Relaxed structures: In2GaAlN4

A uniaxial stress strained In2GaAlN4 along [0001]. Positive strain is tensile. Indices refer to the conventional cell of the ordered crystal (P3m1). The atoms and the rest of the lattice relaxed, so that the only stress is the imposed one.

In2GaAlN4 (P3m1), -2.4% uniaxial strain along [0001], relaxed in PBEsol (VASP):
{"group": "P3m1", "cell": {"a": 3.356, "c": 10.677}, "sites": [["Al", "1b", "1/3", "2/3", 0.4886], ["Ga", "1a", 0, 0, 0.2617], ["In", "1a", 0, 0, 0.7375], ["In", "1b", "1/3", "2/3", 0.0106], ["N", "1a", 0, 0, 0.0826], ["N", "1a", 0, 0, 0.5348], ["N", "1b", "1/3", "2/3", 0.3135], ["N", "1b", "1/3", "2/3", 0.8114]]}

In2GaAlN4 (P3m1), -1.2% uniaxial strain along [0001], relaxed in PBEsol (VASP):
{"group": "P3m1", "cell": {"a": 3.344, "c": 10.809}, "sites": [["Al", "1b", "1/3", "2/3", 0.488], ["Ga", "1a", 0, 0, 0.2609], ["In", "1a", 0, 0, 0.7367], ["In", "1b", "1/3", "2/3", 0.0096], ["N", "1a", 0, 0, 0.0835], ["N", "1a", 0, 0, 0.5356], ["N", "1b", "1/3", "2/3", 0.3143], ["N", "1b", "1/3", "2/3", 0.8122]]}

In2GaAlN4 (P3m1), +1.2% uniaxial strain along [0001], relaxed in PBEsol (VASP):
{"group": "P3m1", "cell": {"a": 3.323, "c": 11.071}, "sites": [["Al", "1b", "1/3", "2/3", 0.487], ["Ga", "1a", 0, 0, 0.2596], ["In", "1a", 0, 0, 0.7352], ["In", "1b", "1/3", "2/3", 0.0081], ["N", "1a", 0, 0, 0.085], ["N", "1a", 0, 0, 0.5367], ["N", "1b", "1/3", "2/3", 0.3157], ["N", "1b", "1/3", "2/3", 0.8136]]}

In2GaAlN4 (P3m1), +2.4% uniaxial strain along [0001], relaxed in PBEsol (VASP):
{"group": "P3m1", "cell": {"a": 3.314, "c": 11.202}, "sites": [["Al", "1b", "1/3", "2/3", 0.4865], ["Ga", "1a", 0, 0, 0.259], ["In", "1a", 0, 0, 0.7346], ["In", "1b", "1/3", "2/3", 0.0075], ["N", "1a", 0, 0, 0.0856], ["N", "1a", 0, 0, 0.5372], ["N", "1b", "1/3", "2/3", 0.3163], ["N", "1b", "1/3", "2/3", 0.8142]]}

In2GaAlN4 (P3m1), +2.4% uniaxial strain along [0001], other dimensions held, relaxed in PBEsol (VASP):
{"group": "P3m1", "cell": {"a": 3.333, "c": 11.202}, "sites": [["Al", "1b", "1/3", "2/3", 0.4866], ["Ga", "1a", 0, 0, 0.259], ["In", "1a", 0, 0, 0.7352], ["In", "1b", "1/3", "2/3", 0.0079], ["N", "1a", 0, 0, 0.0852], ["N", "1a", 0, 0, 0.537], ["N", "1b", "1/3", "2/3", 0.316], ["N", "1b", "1/3", "2/3", 0.8139]]}
